Relaxed structures: TiCoSi

Films of TiCoSi with (001) faces were cut to different thicknesses. Each has the bulk's composition, and bare surfaces. Indices refer to the conventional cell of the ordered crystal (Pnma). The in-plane lattice was held at the bulk's, and all atoms relaxed.

The (001) surface of TiCoSi (Pnma), 3.4 Å film, relaxed in PBE (GPAW):
6
Lattice="6.1204 0 0 0 3.713 0 0 0 15.6378" pbc="T T F"
Si 4.856 0.928 6.792
Ti 2.847 2.785 6.806
Co 0.969 0.928 7.631
Co 5.151 2.785 8.007
Ti 3.274 0.928 8.832
Si 1.264 2.785 8.846

The (001) surface of TiCoSi (Pnma), 6.9 Å film, relaxed in PBE (GPAW):
12
Lattice="6.1204 0 0 0 3.713 0 0 0 19.0815" pbc="T T F"
Ti 2.904 2.785 6.728
Si 4.834 0.928 6.949
Co 1.003 0.928 7.477
Co 5.179 2.785 8.194
Si 1.312 2.785 8.722
Ti 3.13 0.928 8.987
Ti 0.07 0.928 10.095
Si 4.372 2.785 10.359
Co 2.118 2.785 10.888
Co 4.063 0.928 11.604
Si 1.774 0.928 12.132
Ti 5.964 2.785 12.353

The (001) surface of TiCoSi (Pnma), 10.3 Å film, relaxed in PBE (GPAW):
18
Lattice="6.1204 0 0 0 3.713 0 0 0 22.5252" pbc="T T F"
Ti 2.952 2.785 6.745
Si 4.821 0.928 6.972
Co 0.985 0.928 7.478
Co 5.181 2.785 8.194
Si 1.327 2.785 8.698
Ti 3.132 0.928 9.043
Ti 0.085 0.928 10.038
Si 4.42 2.785 10.417
Co 2.15 2.785 10.856
Co 3.971 0.928 11.669
Si 1.701 0.928 12.108
Ti 6.035 2.785 12.487
Ti 2.989 2.785 13.482
Si 4.793 0.928 13.827
Co 0.94 0.928 14.331
Co 5.135 2.785 15.047
Si 1.299 2.785 15.553
Ti 3.169 0.928 15.78

The (001) surface of TiCoSi (Pnma), 13.8 Å film, relaxed in PBE (GPAW):
24
Lattice="6.1204 0 0 0 3.713 0 0 0 25.969" pbc="T T F"
Ti 2.975 2.785 6.743
Si 4.826 0.928 6.976
Co 0.988 0.928 7.468
Co 5.175 2.785 8.205
Si 1.33 2.785 8.684
Ti 3.13 0.928 9.041
Ti 0.074 0.928 10.004
Si 4.419 2.785 10.432
Co 2.153 2.785 10.84
Co 3.96 0.928 11.68
Si 1.677 0.928 12.079
Ti 6.016 2.785 12.543
Ti 2.956 2.785 13.426
Si 4.737 0.928 13.89
Co 0.9 0.928 14.289
Co 5.213 2.785 15.129
Si 1.359 2.785 15.537
Ti 3.134 0.928 15.965
Ti 0.07 0.928 16.928
Si 4.39 2.785 17.285
Co 2.115 2.785 17.764
Co 4.048 0.928 18.501
Si 1.766 0.928 18.993
Ti 6.035 2.785 19.226
